Ac3LuO6 (Cm)

Ac3LuO6 was modelled from Ac2O3 (P-3m1) by replacing 25% of the Ac by Lu in an ordered pattern.

PBEsol: plane-wave DFT, gave the structure
HSE06: hybrid DFT, relaxed for itself
r2SCAN: meta-GGA DFT, relaxed for itself

Computing times, on virtual CPUs of a shared AMD EPYC server
Method | k-points | One run
PBEsol | 7×7×7 | 4.5 min on 1 CPU
r2SCAN | 7×7×7 | 3.3 min on 1 CPU
HSE06 | 4×4×4 | 2.2 min on 4 CPUs
One run is the wall time to compute the 10-atom cell from scratch, at fixed geometry with those k-points, plus any analysis of its bands, orbitals and charges, which differs between methods. Semilocal runs correct the energies, forces and stresses of HSE06 for a coarse k-mesh, and a single run's time leaves them out.

Spin-orbit coupling is left out of the properties listed below, though the crystal holds Ac. The HSE06 k-mesh is coarse, which can put its gap about 0.05 eV off.

The crystal is monoclinic, Cm (No. 8), with a = 13.815 Å, b = 4.054 Å, c = 6.688 Å, β = 116.2°. Its sites are O 2a (0.0100, 0, 0.985), 2a (0.4819, 0, 0.467), 2a (0.3170, 0, 0.989), 2a (0.8162, 0, 0.489), 2a (0.6712, 0, 0.979), 2a (0.1662, 0, 0.533); Lu 2a (0.1450, 0, 0.832); Ac 2a (0.6225, 0, 0.305), 2a (0.8810, 0, 0.210), 2a (0.3890, 0, 0.711). Ac has 7 O at 2.40 to 2.86 Å; Lu has 5 O at 2.13 to 2.49 Å.

Property | Method and value
Band gap (eV) | PBEsol gives 3.37, HSE06 gives 4.73, r2SCAN gives 3.88
Formation energy (eV/atom) | PBEsol gives −3.364, HSE06 gives −3.408, r2SCAN gives −3.592
Volume per atom (Å³) | PBEsol gives 16.80, HSE06 gives 17.39, r2SCAN gives 17.39
Mean static permittivity | PBEsol gives 22.4, r2SCAN gives 22.1
Bulk modulus (GPa) | PBEsol gives 89, HSE06 gives 78, r2SCAN gives 82
Harmonic-mean electron mass (m_e) | PBEsol gives 0.335, HSE06 gives 0.349, r2SCAN gives 0.364

In PBEsol the gap is indirect; the valence edge is mainly O p; the conduction edge is mainly Ac s and O s.

At 0 K, PBEsol finds no imaginary vibration at the zone centre. Its PBEsol energy of mixing from Ac2O3 and Lu2O3 in the P-3m1 structure is +50 meV/atom.